Relaxed structures: Al7As2Sb5

A uniaxial stress strained Al7As2Sb5 along [11-20]. Positive strain is tensile. Indices refer to the conventional cell of the ordered crystal (R3m). On the cubic axes of the simpler crystal in which As and Sb aren't told apart, [11-20] is of the type <110>. The atoms and the rest of the lattice relaxed, so that the only stress is the imposed one.

Al7As2Sb5 (R3m), relaxed in HSE06:
{"group": "R3m", "cell": {"a": 4.268, "c": 73.183}, "sites": [["Al", "3a", 0, 0, 0.0032], ["Al", "3a", 0, 0, 0.1396], ["Al", "3a", 0, 0, 0.2873], ["Al", "3a", 0, 0, 0.4294], ["Al", "3a", 0, 0, 0.5714], ["Al", "3a", 0, 0, 0.7134], ["Al", "3a", 0, 0, 0.8555], ["As", "3a", 0, 0, 0.1059], ["As", "3a", 0, 0, 0.6797], ["Sb", "3a", 0, 0, 0.2509], ["Sb", "3a", 0, 0, 0.3929], ["Sb", "3a", 0, 0, 0.535], ["Sb", "3a", 0, 0, 0.8191], ["Sb", "3a", 0, 0, 0.9667]]}

Al7As2Sb5 (R3m), -2% uniaxial strain along [11-20], relaxed in HSE06:
{"group": "Cm", "cell": {"a": 7.436, "b": 4.182, "c": 24.587, "beta": 95.36}, "sites": [["Al", "2a", 0.0029, 0, 0.0094], ["Al", "2a", 0.07, 0.5, 0.714], ["Al", "2a", 0.1385, 0, 0.4186], ["Al", "2a", 0.212, 0.5, 0.14], ["Al", "2a", 0.2856, 0, 0.8616], ["Al", "2a", 0.3543, 0.5, 0.5663], ["Al", "2a", 0.4293, 0, 0.2879], ["As", "2a", 0.1071, 0, 0.3177], ["As", "2a", 0.1807, 0.5, 0.0392], ["Sb", "2a", 0.0361, 0.5, 0.6052], ["Sb", "2a", 0.2519, 0, 0.7529], ["Sb", "2a", 0.3204, 0.5, 0.4576], ["Sb", "2a", 0.3938, 0, 0.1791], ["Sb", "2a", 0.4674, 0.5, 0.9005]]}

Al7As2Sb5 (R3m), -2% uniaxial strain along [11-20], relaxed in PBEsol:
{"group": "Cm", "cell": {"a": 7.423, "b": 4.173, "c": 24.55, "beta": 95.33}, "sites": [["Al", "2a", 0.0029, 0, 0.0097], ["Al", "2a", 0.0699, 0.5, 0.714], ["Al", "2a", 0.1384, 0, 0.4183], ["Al", "2a", 0.2119, 0.5, 0.1399], ["Al", "2a", 0.2855, 0, 0.8617], ["Al", "2a", 0.3542, 0.5, 0.5662], ["Al", "2a", 0.4293, 0, 0.288], ["As", "2a", 0.1072, 0, 0.3174], ["As", "2a", 0.1808, 0.5, 0.0391], ["Sb", "2a", 0.0362, 0.5, 0.6053], ["Sb", "2a", 0.2519, 0, 0.753], ["Sb", "2a", 0.3205, 0.5, 0.4575], ["Sb", "2a", 0.3939, 0, 0.1792], ["Sb", "2a", 0.4675, 0.5, 0.9008]]}

Al7As2Sb5 (R3m), -2% uniaxial strain along [11-20], relaxed in r2SCAN:
{"group": "Cm", "cell": {"a": 7.439, "b": 4.184, "c": 24.614, "beta": 95.35}, "sites": [["Al", "2a", 0.003, 0, 0.0096], ["Al", "2a", 0.07, 0.5, 0.714], ["Al", "2a", 0.1384, 0, 0.4183], ["Al", "2a", 0.212, 0.5, 0.1399], ["Al", "2a", 0.2856, 0, 0.8617], ["Al", "2a", 0.3542, 0.5, 0.5662], ["Al", "2a", 0.4293, 0, 0.2879], ["As", "2a", 0.1071, 0, 0.3176], ["As", "2a", 0.1807, 0.5, 0.0392], ["Sb", "2a", 0.0361, 0.5, 0.6052], ["Sb", "2a", 0.2519, 0, 0.753], ["Sb", "2a", 0.3203, 0.5, 0.4575], ["Sb", "2a", 0.3939, 0, 0.1791], ["Sb", "2a", 0.4675, 0.5, 0.9007]]}

Al7As2Sb5 (R3m), -1% uniaxial strain along [11-20], relaxed in HSE06:
{"group": "Cm", "cell": {"a": 7.414, "b": 4.225, "c": 24.553, "beta": 95.56}, "sites": [["Al", "2a", 0.003, 0, 0.0095], ["Al", "2a", 0.0707, 0.5, 0.7141], ["Al", "2a", 0.1391, 0, 0.4187], ["Al", "2a", 0.2127, 0.5, 0.1401], ["Al", "2a", 0.2864, 0, 0.8617], ["Al", "2a", 0.3549, 0.5, 0.5665], ["Al", "2a", 0.4293, 0, 0.288], ["As", "2a", 0.1065, 0, 0.3177], ["As", "2a", 0.1802, 0.5, 0.0391], ["Sb", "2a", 0.0355, 0.5, 0.6051], ["Sb", "2a", 0.2514, 0, 0.7527], ["Sb", "2a", 0.3198, 0.5, 0.4575], ["Sb", "2a", 0.3934, 0, 0.1789], ["Sb", "2a", 0.4671, 0.5, 0.9004]]}

Al7As2Sb5 (R3m), -1% uniaxial strain along [11-20], relaxed in PBEsol:
{"group": "Cm", "cell": {"a": 7.399, "b": 4.216, "c": 24.513, "beta": 95.54}, "sites": [["Al", "2a", 0.0031, 0, 0.0097], ["Al", "2a", 0.0707, 0.5, 0.7141], ["Al", "2a", 0.1389, 0, 0.4184], ["Al", "2a", 0.2126, 0.5, 0.14], ["Al", "2a", 0.2864, 0, 0.8618], ["Al", "2a", 0.3548, 0.5, 0.5663], ["Al", "2a", 0.4293, 0, 0.2881], ["As", "2a", 0.1065, 0, 0.3174], ["As", "2a", 0.1802, 0.5, 0.039], ["Sb", "2a", 0.0356, 0.5, 0.6052], ["Sb", "2a", 0.2514, 0, 0.7529], ["Sb", "2a", 0.3198, 0.5, 0.4574], ["Sb", "2a", 0.3934, 0, 0.179], ["Sb", "2a", 0.4672, 0.5, 0.9007]]}

Al7As2Sb5 (R3m), -1% uniaxial strain along [11-20], relaxed in r2SCAN:
{"group": "Cm", "cell": {"a": 7.417, "b": 4.226, "c": 24.581, "beta": 95.55}, "sites": [["Al", "2a", 0.0031, 0, 0.0096], ["Al", "2a", 0.0707, 0.5, 0.7141], ["Al", "2a", 0.139, 0, 0.4185], ["Al", "2a", 0.2127, 0.5, 0.1401], ["Al", "2a", 0.2865, 0, 0.8618], ["Al", "2a", 0.3549, 0.5, 0.5663], ["Al", "2a", 0.4293, 0, 0.288], ["As", "2a", 0.1064, 0, 0.3176], ["As", "2a", 0.1802, 0.5, 0.0392], ["Sb", "2a", 0.0355, 0.5, 0.6051], ["Sb", "2a", 0.2514, 0, 0.7528], ["Sb", "2a", 0.3197, 0.5, 0.4574], ["Sb", "2a", 0.3934, 0, 0.179], ["Sb", "2a", 0.4671, 0.5, 0.9005]]}

Al7As2Sb5 (R3m), +1% uniaxial strain along [11-20], relaxed in HSE06:
{"group": "Cm", "cell": {"a": 7.369, "b": 4.31, "c": 24.485, "beta": 95.98}, "sites": [["Al", "2a", 0.0706, 0.5, 0.7118], ["Al", "2a", 0.1438, 0, 0.4333], ["Al", "2a", 0.2119, 0.5, 0.1381], ["Al", "2a", 0.2859, 0, 0.8596], ["Al", "2a", 0.3598, 0.5, 0.581], ["Al", "2a", 0.4279, 0, 0.2857], ["Al", "2a", 0.4967, 0.5, 0.9904], ["As", "2a", 0.3208, 0, 0.9611], ["As", "2a", 0.3947, 0.5, 0.6824], ["Sb", "2a", 0.0336, 0, 0.1], ["Sb", "2a", 0.1075, 0.5, 0.8213], ["Sb", "2a", 0.1815, 0, 0.5427], ["Sb", "2a", 0.2496, 0.5, 0.2475], ["Sb", "2a", 0.4655, 0, 0.3951]]}

Al7As2Sb5 (R3m), +1% uniaxial strain along [11-20], relaxed in PBEsol:
{"group": "Cm", "cell": {"a": 7.351, "b": 4.301, "c": 24.441, "beta": 95.99}, "sites": [["Al", "2a", 0.0706, 0.5, 0.7117], ["Al", "2a", 0.1439, 0, 0.4334], ["Al", "2a", 0.2118, 0.5, 0.138], ["Al", "2a", 0.2858, 0, 0.8597], ["Al", "2a", 0.3599, 0.5, 0.5813], ["Al", "2a", 0.4279, 0, 0.2857], ["Al", "2a", 0.4966, 0.5, 0.9901], ["As", "2a", 0.321, 0, 0.9612], ["As", "2a", 0.3949, 0.5, 0.6828], ["Sb", "2a", 0.0335, 0, 0.0997], ["Sb", "2a", 0.1075, 0.5, 0.8212], ["Sb", "2a", 0.1815, 0, 0.5428], ["Sb", "2a", 0.2496, 0.5, 0.2474], ["Sb", "2a", 0.4656, 0, 0.3951]]}

Al7As2Sb5 (R3m), +1% uniaxial strain along [11-20], relaxed in r2SCAN:
{"group": "Cm", "cell": {"a": 7.371, "b": 4.312, "c": 24.514, "beta": 95.98}, "sites": [["Al", "2a", 0.0706, 0.5, 0.7118], ["Al", "2a", 0.1439, 0, 0.4334], ["Al", "2a", 0.2119, 0.5, 0.138], ["Al", "2a", 0.2859, 0, 0.8597], ["Al", "2a", 0.3599, 0.5, 0.5812], ["Al", "2a", 0.4279, 0, 0.2857], ["Al", "2a", 0.4967, 0.5, 0.9903], ["As", "2a", 0.3208, 0, 0.961], ["As", "2a", 0.3947, 0.5, 0.6825], ["Sb", "2a", 0.0336, 0, 0.0998], ["Sb", "2a", 0.1075, 0.5, 0.8213], ["Sb", "2a", 0.1815, 0, 0.5428], ["Sb", "2a", 0.2496, 0.5, 0.2474], ["Sb", "2a", 0.4655, 0, 0.3951]]}

Al7As2Sb5 (R3m), +2% uniaxial strain along [11-20], relaxed in HSE06:
{"group": "Cm", "cell": {"a": 7.347, "b": 4.353, "c": 24.451, "beta": 96.2}, "sites": [["Al", "2a", 0.0706, 0.5, 0.7118], ["Al", "2a", 0.1432, 0, 0.4331], ["Al", "2a", 0.2111, 0.5, 0.138], ["Al", "2a", 0.2852, 0, 0.8595], ["Al", "2a", 0.3593, 0.5, 0.5809], ["Al", "2a", 0.4272, 0, 0.2855], ["Al", "2a", 0.4966, 0.5, 0.9904], ["As", "2a", 0.3214, 0, 0.9612], ["As", "2a", 0.3953, 0.5, 0.6825], ["Sb", "2a", 0.034, 0, 0.1001], ["Sb", "2a", 0.1079, 0.5, 0.8215], ["Sb", "2a", 0.182, 0, 0.5428], ["Sb", "2a", 0.2501, 0.5, 0.2477], ["Sb", "2a", 0.4661, 0, 0.3952]]}

Al7As2Sb5 (R3m), +2% uniaxial strain along [11-20], relaxed in PBEsol:
{"group": "Cm", "cell": {"a": 7.327, "b": 4.343, "c": 24.404, "beta": 96.23}, "sites": [["Al", "2a", 0.0705, 0.5, 0.7116], ["Al", "2a", 0.1432, 0, 0.4333], ["Al", "2a", 0.211, 0.5, 0.1378], ["Al", "2a", 0.2851, 0, 0.8596], ["Al", "2a", 0.3593, 0.5, 0.5811], ["Al", "2a", 0.4272, 0, 0.2855], ["Al", "2a", 0.4964, 0.5, 0.99], ["As", "2a", 0.3215, 0, 0.9613], ["As", "2a", 0.3956, 0.5, 0.6828], ["Sb", "2a", 0.0339, 0, 0.0998], ["Sb", "2a", 0.1079, 0.5, 0.8214], ["Sb", "2a", 0.1821, 0, 0.5429], ["Sb", "2a", 0.2501, 0.5, 0.2475], ["Sb", "2a", 0.4661, 0, 0.3952]]}

Al7As2Sb5 (R3m), +2% uniaxial strain along [11-20], relaxed in r2SCAN:
{"group": "Cm", "cell": {"a": 7.348, "b": 4.355, "c": 24.481, "beta": 96.21}, "sites": [["Al", "2a", 0.0706, 0.5, 0.7118], ["Al", "2a", 0.1432, 0, 0.4333], ["Al", "2a", 0.2111, 0.5, 0.1379], ["Al", "2a", 0.2852, 0, 0.8596], ["Al", "2a", 0.3593, 0.5, 0.5811], ["Al", "2a", 0.4272, 0, 0.2856], ["Al", "2a", 0.4966, 0.5, 0.9902], ["As", "2a", 0.3213, 0, 0.9611], ["As", "2a", 0.3953, 0.5, 0.6825], ["Sb", "2a", 0.0339, 0, 0.0999], ["Sb", "2a", 0.108, 0.5, 0.8214], ["Sb", "2a", 0.1821, 0, 0.5429], ["Sb", "2a", 0.2501, 0.5, 0.2476], ["Sb", "2a", 0.4661, 0, 0.3952]]}

Al7As2Sb5 (R3m), +2% uniaxial strain along [11-20], other dimensions held, relaxed in HSE06:
{"group": "Cm", "cell": {"a": 7.392, "b": 4.353, "c": 24.518, "beta": 95.77}, "sites": [["Al", "2a", 0.0036, 0, 0.0096], ["Al", "2a", 0.0727, 0.5, 0.7144], ["Al", "2a", 0.1404, 0, 0.4192], ["Al", "2a", 0.2146, 0.5, 0.1405], ["Al", "2a", 0.2889, 0, 0.862], ["Al", "2a", 0.3567, 0.5, 0.5669], ["Al", "2a", 0.4295, 0, 0.2882], ["As", "2a", 0.105, 0, 0.3176], ["As", "2a", 0.1791, 0.5, 0.0389], ["Sb", "2a", 0.0339, 0.5, 0.6048], ["Sb", "2a", 0.25, 0, 0.7523], ["Sb", "2a", 0.3177, 0.5, 0.4573], ["Sb", "2a", 0.3919, 0, 0.1785], ["Sb", "2a", 0.4661, 0.5, 0.8998]]}

Al7As2Sb5 (R3m), +2% uniaxial strain along [11-20], other dimensions held, relaxed in PBEsol:
{"group": "Cm", "cell": {"a": 7.375, "b": 4.343, "c": 24.477, "beta": 95.76}, "sites": [["Al", "2a", 0.0038, 0, 0.0099], ["Al", "2a", 0.0728, 0.5, 0.7144], ["Al", "2a", 0.1403, 0, 0.4189], ["Al", "2a", 0.2146, 0.5, 0.1404], ["Al", "2a", 0.2891, 0, 0.8621], ["Al", "2a", 0.3566, 0.5, 0.5667], ["Al", "2a", 0.4296, 0, 0.2883], ["As", "2a", 0.1048, 0, 0.3173], ["As", "2a", 0.179, 0.5, 0.0388], ["Sb", "2a", 0.0338, 0.5, 0.6048], ["Sb", "2a", 0.25, 0, 0.7525], ["Sb", "2a", 0.3175, 0.5, 0.4571], ["Sb", "2a", 0.3919, 0, 0.1786], ["Sb", "2a", 0.4662, 0.5, 0.9001]]}

Al7As2Sb5 (R3m), +2% uniaxial strain along [11-20], other dimensions held, relaxed in r2SCAN:
{"group": "Cm", "cell": {"a": 7.394, "b": 4.355, "c": 24.548, "beta": 95.76}, "sites": [["Al", "2a", 0.0036, 0, 0.0097], ["Al", "2a", 0.0727, 0.5, 0.7144], ["Al", "2a", 0.1403, 0, 0.419], ["Al", "2a", 0.2146, 0.5, 0.1404], ["Al", "2a", 0.2889, 0, 0.862], ["Al", "2a", 0.3566, 0.5, 0.5668], ["Al", "2a", 0.4294, 0, 0.2882], ["As", "2a", 0.105, 0, 0.3176], ["As", "2a", 0.1791, 0.5, 0.039], ["Sb", "2a", 0.0339, 0.5, 0.6048], ["Sb", "2a", 0.25, 0, 0.7524], ["Sb", "2a", 0.3177, 0.5, 0.4572], ["Sb", "2a", 0.3919, 0, 0.1786], ["Sb", "2a", 0.4662, 0.5, 0.9]]}
